Relaxed structures: Cu3NiTe4

In Cu3NiTe4, a fraction x of the Te atoms was replaced by Se. Every composition used one cell of 8 atoms with 4 of these sites, and the atoms and the lattice relaxed.

Cu3NiTe4 (P-43m), relaxed in TM (VASP):
{"group": "P-43m", "cell": {"a": 5.621}, "sites": [["Cu", "3c", 0, 0.5, 0.5], ["Ni", "1b", 0.5, 0.5, 0.5], ["Te", "4e", 0.2326, 0.2326, 0.2326]]}

Cu3NiTe4 (P-43m), relaxed in HSEsol (our DFT code):
{"group": "P-43m", "cell": {"a": 5.657}, "sites": [["Cu", "3c", 0, 0.5, 0.5], ["Ni", "1b", 0.5, 0.5, 0.5], ["Te", "4e", 0.2386, 0.2386, 0.2386]]}

Cu3NiTe4 (P-43m), relaxed in AM05 (SIESTA):
{"group": "P-43m", "cell": {"a": 5.669}, "sites": [["Cu", "3c", 0, 0.5, 0.5], ["Ni", "1b", 0.5, 0.5, 0.5], ["Te", "4e", 0.2319, 0.2319, 0.2319]]}

Cu3NiTe3Se (R3m), relaxed in PBEsol (our DFT code):
{"group": "R3m", "cell": {"a": 7.832, "c": 9.71}, "sites": [["Cu", "9b", 0.0102, 0.5051, 0.9971], ["Ni", "3a", 0, 0, 0.4974], ["Se", "3a", 0, 0, 0.2501], ["Te", "9b", 0.1801, 0.3602, 0.5871]]}

Cu3NiTe3Se (R3m), relaxed in AM05 (SIESTA):
{"group": "R3m", "cell": {"a": 7.893, "c": 9.691}, "sites": [["Cu", "9b", 0.0124, 0.5062, 0.9966], ["Ni", "3a", 0, 0, 0.498], ["Se", "3a", 0, 0, 0.2439], ["Te", "9b", 0.1809, 0.3619, 0.5895]]}

Cu3NiTe2Se2 (Cmm2), relaxed in PBEsol (our DFT code):
{"group": "Cmm2", "cell": {"a": 7.679, "b": 7.844, "c": 5.486}, "sites": [["Cu", "2b", 0, 0.5, 0.0105], ["Cu", "4c", 0.25, 0.25, 0.4844], ["Ni", "2b", 0, 0.5, 0.4972], ["Se", "4e", 0, 0.251, 0.2437], ["Te", "4d", 0.2235, 0, 0.768]]}

Cu3NiTe2Se2 (Cmm2), relaxed in TM (VASP):
{"group": "Cmm2", "cell": {"a": 7.687, "b": 7.715, "c": 5.499}, "sites": [["Cu", "2b", 0, 0.5, 0.9856], ["Cu", "4c", 0.25, 0.25, 0.5193], ["Ni", "2b", 0, 0.5, 0.5015], ["Se", "4d", 0.2425, 0, 0.7586], ["Te", "4e", 0, 0.2262, 0.2285]]}

Cu3NiTe2Se2 (Cmm2), relaxed in HSE06 (our DFT code):
{"group": "Cmm2", "cell": {"a": 7.791, "b": 8.513, "c": 5.786}, "sites": [["Cu", "2b", 0, 0.5, 0.9913], ["Cu", "4c", 0.25, 0.25, 0.488], ["Ni", "2b", 0, 0.5, 0.5164], ["Se", "4e", 0, 0.2903, 0.2681], ["Te", "4d", 0.2246, 0, 0.7401]]}

Cu3NiTe2Se2 (Cmm2), relaxed in HSEsol (our DFT code):
{"group": "Cmm2", "cell": {"a": 7.636, "b": 7.907, "c": 5.826}, "sites": [["Cu", "2b", 0, 0.5, 0.9856], ["Cu", "4c", 0.25, 0.25, 0.484], ["Ni", "2b", 0, 0.5, 0.5185], ["Se", "4e", 0, 0.28, 0.2603], ["Te", "4d", 0.2221, 0, 0.7537]]}

Cu3NiTe2Se2 (Cmm2), relaxed in AM05 (SIESTA):
{"group": "Cmm2", "cell": {"a": 7.753, "b": 7.83, "c": 5.527}, "sites": [["Cu", "2b", 0, 0.5, 0.0134], ["Cu", "4c", 0.25, 0.25, 0.4818], ["Ni", "2b", 0, 0.5, 0.4985], ["Se", "4e", 0, 0.2455, 0.241], ["Te", "4d", 0.2232, 0, 0.7712]]}

Cu3NiTeSe3 (R3m), relaxed in PBEsol (our DFT code):
{"group": "R3m", "cell": {"a": 7.739, "c": 9.151}, "sites": [["Cu", "9b", 0.169, 0.3381, 0.3368], ["Ni", "3a", 0, 0, 0.4997], ["Se", "9b", 0.1674, 0.3348, 0.5915], ["Te", "3a", 0, 0, 0.2154]]}

Cu3NiTeSe3 (R3m), relaxed in AM05 (SIESTA):
{"group": "R3m", "cell": {"a": 7.763, "c": 9.262}, "sites": [["Cu", "9b", 0.1697, 0.3393, 0.3371], ["Ni", "3a", 0, 0, 0.4993], ["Se", "9b", 0.17, 0.34, 0.5913], ["Te", "3a", 0, 0, 0.2156]]}

Cu3NiSe4 (P-43m), relaxed in PBEsol (our DFT code):
{"group": "P-43m", "cell": {"a": 5.339}, "sites": [["Cu", "3c", 0, 0.5, 0.5], ["Ni", "1b", 0.5, 0.5, 0.5], ["Se", "4e", 0.2409, 0.2409, 0.2409]]}

Cu3NiSe4 (P-43m), relaxed in TM (VASP):
{"group": "P-43m", "cell": {"a": 5.326}, "sites": [["Cu", "3c", 0, 0.5, 0.5], ["Ni", "1b", 0.5, 0.5, 0.5], ["Se", "4e", 0.2381, 0.2381, 0.2381]]}

Cu3NiSe4 (P-43m), relaxed in HSE06 (our DFT code):
{"group": "P-43m", "cell": {"a": 5.614}, "sites": [["Cu", "3c", 0, 0.5, 0.5], ["Ni", "1b", 0.5, 0.5, 0.5], ["Se", "4e", 0.2633, 0.2633, 0.2633]]}

Cu3NiSe4 (P-43m), relaxed in AM05 (SIESTA):
{"group": "P-43m", "cell": {"a": 5.371}, "sites": [["Cu", "3c", 0, 0.5, 0.5], ["Ni", "1b", 0.5, 0.5, 0.5], ["Se", "4e", 0.2381, 0.2381, 0.2381]]}
